Relaxed structures: In4GaAlN6

Shear strain was applied to In4GaAlN6 between [11-20] and [1-100]. The strain is the decrease of the right angle between them, in hundredths of a radian. Only the atoms relaxed in the strained cells.

In4GaAlN6 (P3), +1.5% shear strain between [11-20] and [1-100], relaxed in r2SCAN (VASP):
12
Lattice="2.9892 5.1332 0 2.9126 -5.089 0 0 0 -5.5375" pbc="T T T"
Ga 2.938 -1.683 -5.524
Al 2.964 1.725 -5.519
N 2.937 -1.691 -3.585
N 2.965 1.717 -3.646
N 2.99 5.123 -3.382
In 2.024 0.033 -2.759
In 4.892 1.788 -2.759
In 1.975 3.372 -2.759
N 2.151 0.066 -0.58
N 4.803 1.884 -0.58
N 1.936 3.249 -0.581
In 2.989 5.128 -0.002

In4GaAlN6 (P3), +1.5% shear strain between [11-20] and [1-100], relaxed in PBEsol (VASP):
12
Lattice="2.9817 5.1204 0 2.9053 -5.0762 0 0 0 -5.5297" pbc="T T T"
Ga 2.931 -1.678 -5.517
Al 2.956 1.721 -5.514
N 2.93 -1.687 -3.582
N 2.958 1.711 -3.636
N 2.982 5.11 -3.381
In 2.018 0.031 -2.752
In 4.882 1.783 -2.752
In 1.969 3.365 -2.752
N 2.141 0.059 -0.58
N 4.798 1.88 -0.58
N 1.928 3.248 -0.581
In 2.982 5.116 -0.002

In4GaAlN6 (P3), +3% shear strain between [11-20] and [1-100], relaxed in r2SCAN (VASP):
12
Lattice="3.0276 5.1554 0 2.8742 -5.0668 0 0 0 -5.5375" pbc="T T T"
Ga 2.925 -1.663 -5.523
Al 2.977 1.746 -5.519
N 2.923 -1.678 -3.585
N 2.979 1.73 -3.647
N 3.029 5.135 -3.382
In 2.024 0.054 -2.759
In 4.906 1.83 -2.759
In 2 3.392 -2.759
N 2.151 0.088 -0.58
N 4.816 1.926 -0.579
N 1.96 3.27 -0.581
In 3.028 5.145 -0.002

In4GaAlN6 (P3), +3% shear strain between [11-20] and [1-100], relaxed in PBEsol (VASP):
12
Lattice="3.02 5.1425 0 2.867 -5.0541 0 0 0 -5.5297" pbc="T T T"
Ga 2.918 -1.658 -5.516
Al 2.97 1.741 -5.514
N 2.916 -1.675 -3.582
N 2.971 1.724 -3.635
N 3.021 5.122 -3.381
In 2.018 0.052 -2.752
In 4.895 1.825 -2.752
In 1.994 3.385 -2.752
N 2.141 0.082 -0.58
N 4.812 1.922 -0.58
N 1.952 3.269 -0.582
In 3.02 5.133 -0.002

In4GaAlN6 (P3), +4.5% shear strain between [11-20] and [1-100], relaxed in r2SCAN (VASP):
12
Lattice="3.0659 5.1775 0 2.8359 -5.0447 0 0 0 -5.5375" pbc="T T T"
Ga 2.912 -1.642 -5.523
Al 2.99 1.767 -5.519
N 2.91 -1.665 -3.584
N 2.993 1.742 -3.647
N 3.068 5.147 -3.382
In 2.024 0.075 -2.759
In 4.919 1.872 -2.759
In 2.025 3.412 -2.759
N 2.15 0.111 -0.58
N 4.829 1.969 -0.579
N 1.984 3.291 -0.582
In 3.067 5.163 -0.002

In4GaAlN6 (P3), +4.5% shear strain between [11-20] and [1-100], relaxed in PBEsol (VASP):
12
Lattice="3.0582 5.1645 0 2.8288 -5.0321 0 0 0 -5.5297" pbc="T T T"
Ga 2.905 -1.637 -5.516
Al 2.983 1.762 -5.514
N 2.903 -1.662 -3.582
N 2.986 1.737 -3.636
N 3.06 5.134 -3.38
In 2.018 0.072 -2.752
In 4.909 1.866 -2.752
In 2.019 3.404 -2.753
N 2.14 0.105 -0.58
N 4.825 1.965 -0.579
N 1.976 3.29 -0.583
In 3.059 5.15 -0.002
